Relaxed structures: ZrPtSe3Te

Sheets with different numbers of (100) layers were taken from layered ZrPtSe3Te, stacked as in the bulk. Indices refer to the conventional cell of the ordered crystal (Cm). Each sheet stands free in vacuum, and its atoms and in-plane lattice relaxed.

A sheet of ZrPtSe3Te (Cm), 1 layer, relaxed in PBE+D3(BJ) (VASP):
6
Lattice="6.2017 0 0 0 3.7343 0 0 0 16.5344" pbc="T T F"
Se 2.047 0 6.483
Se 5.319 1.867 7.089
Zr 2.759 1.867 8.162
Pt 0.201 0 8.42
Te 4.193 0 9.965
Se 0.985 1.867 10.021

A sheet of ZrPtSe3Te (Cm), 2 layers, relaxed in PBE+D3(BJ) (VASP):
12
Lattice="6.2233 0 0 0 3.7197 0 0 0 22.7815" pbc="T T F"
Se 2.042 0 6.478
Se 5.339 1.86 7.128
Zr 2.765 1.86 8.157
Pt 0.211 0 8.453
Te 4.196 0 9.951
Se 1.031 1.86 10.052
Se 5.291 1.86 12.752
Se 2.342 0 13.28
Zr 6.013 0 14.419
Pt 3.429 1.86 14.635
Se 4.208 0 16.248
Te 1.237 1.86 16.213
